Crystal record: YScN2 (P-3m1)

The starting structure is that of ScN (Fm-3m), with 1/2 of the Sc replaced by Y in one ordered arrangement.

We optimised the atoms and lattice with plane-wave PBEsol in VASP, keeping the symmetry. We then ran the hybrid HSE06 (VASP) on the result. For comparison we relaxed it with the machine-learned potential PET-OMat-S and r2SCAN (VASP).

Computing times, on virtual CPUs of a shared server
Method | k-points | One run
PBEsol (VASP) | 9×9×2 | 4.1 min on 1 CPU
r2SCAN (VASP) | 9×9×2 | 2.8 min on 4 CPUs
HSE06 (VASP) | 5×5×1 | 8.5 min on 4 CPUs
PET-OMat-S | n/a | under 1 s on 1 CPU
One run is the wall time to compute the 12-atom cell from scratch, at fixed geometry with those k-points, plus any analysis of its bands, orbitals and charges, which differs between methods.

The HSE06 k-mesh misses a band edge, which was reached by a step of 0.46 eV along the PBEsol bands.

The crystal is trigonal (P-3m1). Its primitive cell in POSCAR format:
YScN2
1.0
3.3029 0 0
-1.6514 2.8604 0
0 0 16.167
N Sc Y
6 3 3
Direct
0.3333 0.6667 0.9116
0 0 0.7352
0.6667 0.3333 0.5783
0.3333 0.6667 0.4217
0 0 0.2648
0.6667 0.3333 0.0884
0.3333 0.6667 0.6565
0 0 0.5
0.6667 0.3333 0.3435
0 0 0
0.6667 0.3333 0.8231
0.3333 0.6667 0.1769

Y has 6 N at 2.38 Å; Sc has 6 N at 2.29 Å.

Property | PBEsol | HSE06 | PET-OMat-S | r2SCAN
Band gap (eV) | 0.00 | 0.82 | n/a | 0.39
Formation energy (eV/atom) | −1.936 | n/a | −1.827 | n/a
Volume per atom (Å³) | 12.73 | n/a | 13.11 | 13.05
Bulk modulus (GPa) | n/a | n/a | 171 | n/a
Highest TO phonon at Γ (cm⁻¹) | 598 | n/a | 590 | 617

It has no band gap in PBEsol.

At 0 K, PBEsol finds no imaginary vibration at the zone centre.